Computed properties of Sb2Si2O7 (Fd-3m)

Sb2Si2O7 was built from Bi2Sn2O7 (Fd-3m) by replacing Bi by Sb, then replacing Sn by Si.

PBEsol: plane-wave DFT (our DFT code), gave the structure
SevenNet-0: machine-learned potential, relaxed for itself
r2SCAN: meta-GGA DFT (VASP), relaxed for itself

Computing times, on virtual CPUs of a shared Intel Xeon (Granite Rapids) server
Method | k-points | One run
PBEsol (our DFT code) | 4×4×4 | 27 s on 1 CPU
r2SCAN (VASP) | 4×4×4 | not given
SevenNet-0 | n/a | under 1 s on 1 CPU
One run is the wall time to compute the 22-atom cell from scratch, at fixed geometry with those k-points, plus any analysis of its bands, orbitals and charges, which differs between methods.

A machine-learned potential finds that this structure, once disturbed, distorts and gains at least 72 meV per atom. Spin-orbit coupling is left out of the properties listed below, though the crystal holds Sb.

{"space_group": "Fd-3m (No. 227, origin choice 1)", "abc_angstrom": [9.732, 9.732, 9.732], "angles": [90, 90, 90], "sites": [["O", "8b", 0, 0, 0.5], ["O", "48f", 0, 0, 0.191], ["Si", "16c", 0.125, 0.125, 0.125], ["Sb", "16d", 0.125, 0.125, 0.625]]}

Property | Method and value
Band gap (eV) | PBEsol gives 1.95, r2SCAN gives 2.33
Formation energy (eV/atom) | PBEsol gives −1.912, SevenNet-0 gives −1.813, r2SCAN gives −1.967
Volume per atom (Å³) | PBEsol gives 10.47, SevenNet-0 gives 10.78, r2SCAN gives 10.44
Bulk modulus (GPa) | PBEsol gives 222, SevenNet-0 gives 233
Harmonic-mean electron mass (m_e) | PBEsol gives 0.382, r2SCAN gives 0.387

In PBEsol the gap is indirect; the valence edge is mainly O p and Sb s; the conduction edge is mainly Sb p and O s.

At 0 K, PBEsol finds it unstable, with imaginary vibration at the zone centre (down to 168i cm⁻¹).